Relaxed structures: AlTiSiN

In AlTiSiN, every Ti atom was replaced by Zr or Mo. Each began in the structure of AlTiSiN, and the atoms and the lattice relaxed within its symmetry.

AlTiSiN (P63mc), relaxed in SCAN+rVV10 (VASP):
{"group": "P6_3mc", "cell": {"a": 2.826, "c": 13.847}, "sites": [["Al", "2b", "1/3", "2/3", 0.7438], ["N", "2a", 0, 0, 0.0168], ["Si", "2b", "1/3", "2/3", 0.0869], ["Ti", "2b", "1/3", "2/3", 0.4024]]}

AlZrSiN (P63mc), relaxed in PBEsol (our DFT code):
{"group": "P6_3mc", "cell": {"a": 2.932, "c": 14.382}, "sites": [["Al", "2b", "1/3", "2/3", 0.7359], ["N", "2a", 0, 0, 0.023], ["Si", "2b", "1/3", "2/3", 0.0895], ["Zr", "2b", "1/3", "2/3", 0.4016]]}

AlZrSiN (P63mc), relaxed in SCAN+rVV10 (VASP):
{"group": "P6_3mc", "cell": {"a": 2.929, "c": 14.472}, "sites": [["Al", "2b", "1/3", "2/3", 0.7344], ["N", "2a", 0, 0, 0.0253], ["Si", "2b", "1/3", "2/3", 0.0899], ["Zr", "2b", "1/3", "2/3", 0.4005]]}

AlMoSiN (P63mc), relaxed in PBEsol (our DFT code):
{"group": "P6_3mc", "cell": {"a": 2.811, "c": 13.896}, "sites": [["Al", "2b", "1/3", "2/3", 0.7433], ["Mo", "2b", "1/3", "2/3", 0.4003], ["N", "2a", 0, 0, 0.0147], ["Si", "2b", "1/3", "2/3", 0.0917]]}

AlMoSiN (P63mc), relaxed in SCAN+rVV10 (VASP):
{"group": "P6_3mc", "cell": {"a": 2.798, "c": 14.042}, "sites": [["Al", "2b", "1/3", "2/3", 0.7417], ["Mo", "2b", "1/3", "2/3", 0.3975], ["N", "2a", 0, 0, 0.0201], ["Si", "2b", "1/3", "2/3", 0.0907]]}

AlZrSiN (P63mc), held on the lattice of AlTiSiN, relaxed in r2SCAN (our DFT code):
{"group": "P6_3mc", "cell": {"a": 2.83, "c": 13.847}, "sites": [["Al", "2b", "1/3", "2/3", 0.7342], ["N", "2a", 0, 0, 0.0249], ["Si", "2b", "1/3", "2/3", 0.0915], ["Zr", "2b", "1/3", "2/3", 0.3994]]}

AlZrSiN (P63mc), held on the lattice of AlTiSiN, relaxed in PBEsol (our DFT code):
{"group": "P6_3mc", "cell": {"a": 2.829, "c": 13.761}, "sites": [["Al", "2b", "1/3", "2/3", 0.735], ["N", "2a", 0, 0, 0.0232], ["Si", "2b", "1/3", "2/3", 0.0915], ["Zr", "2b", "1/3", "2/3", 0.4003]]}

AlZrSiN (P63mc), held on the lattice of AlTiSiN, relaxed in SCAN+rVV10 (VASP):
{"group": "P6_3mc", "cell": {"a": 2.826, "c": 13.845}, "sites": [["Al", "2b", "1/3", "2/3", 0.734], ["N", "2a", 0, 0, 0.0249], ["Si", "2b", "1/3", "2/3", 0.0918], ["Zr", "2b", "1/3", "2/3", 0.3994]]}
